Relaxed structures: Cd2In3GaO8

Biaxial strain was applied to Cd2In3GaO8 in the (0001) plane. Positive strain is tensile. Indices refer to the conventional cell of the ordered crystal (R-3m). On the cubic axes of the simpler crystal in which Ga and In aren't told apart, (0001) is of the type {111}. The atoms and the rest of the lattice relaxed, so that the only stress is the imposed one.

Cd2In3GaO8 (R-3m), -1.6% biaxial strain in the (0001) plane, relaxed in PBE (Quantum ESPRESSO):
{"group": "R-3m", "cell": {"a": 6.42, "c": 15.858}, "sites": [["Cd", "6c", 0, 0, 0.126], ["Ga", "3b", 0, 0, 0.5], ["In", "9e", 0, 0.5, 0], ["O", "6c", 0, 0, 0.2637], ["O", "18h", 0.0454, 0.5227, 0.2484]]}

Cd2In3GaO8 (R-3m), -0.8% biaxial strain in the (0001) plane, relaxed in PBE (Quantum ESPRESSO):
{"group": "R-3m", "cell": {"a": 6.473, "c": 15.752}, "sites": [["Cd", "6c", 0, 0, 0.1249], ["Ga", "3b", 0, 0, 0.5], ["In", "9e", 0, 0.5, 0], ["O", "6c", 0, 0, 0.2636], ["O", "18h", 0.0458, 0.5229, 0.2485]]}

Cd2In3GaO8 (R-3m), +0.8% biaxial strain in the (0001) plane, relaxed in PBE (Quantum ESPRESSO):
{"group": "R-3m", "cell": {"a": 6.577, "c": 15.537}, "sites": [["Cd", "6c", 0, 0, 0.1227], ["Ga", "3b", 0, 0, 0.5], ["In", "9e", 0, 0.5, 0], ["O", "6c", 0, 0, 0.2635], ["O", "18h", 0.0465, 0.5233, 0.2488]]}

Cd2In3GaO8 (R-3m), +1.6% biaxial strain in the (0001) plane, relaxed in PBE (Quantum ESPRESSO):
{"group": "R-3m", "cell": {"a": 6.629, "c": 15.435}, "sites": [["Cd", "6c", 0, 0, 0.1217], ["Ga", "3b", 0, 0, 0.5], ["In", "9e", 0, 0.5, 0], ["O", "6c", 0, 0, 0.2634], ["O", "18h", 0.0469, 0.5235, 0.249]]}

Cd2In3GaO8 (R-3m), +1.6% biaxial strain in the (0001) plane, other dimensions held, relaxed in PBE (Quantum ESPRESSO):
{"group": "R-3m", "cell": {"a": 6.629, "c": 15.643}, "sites": [["Cd", "6c", 0, 0, 0.1232], ["Ga", "3b", 0, 0, 0.5], ["In", "9e", 0, 0.5, 0], ["O", "6c", 0, 0, 0.2639], ["O", "18h", 0.0472, 0.5236, 0.2491]]}
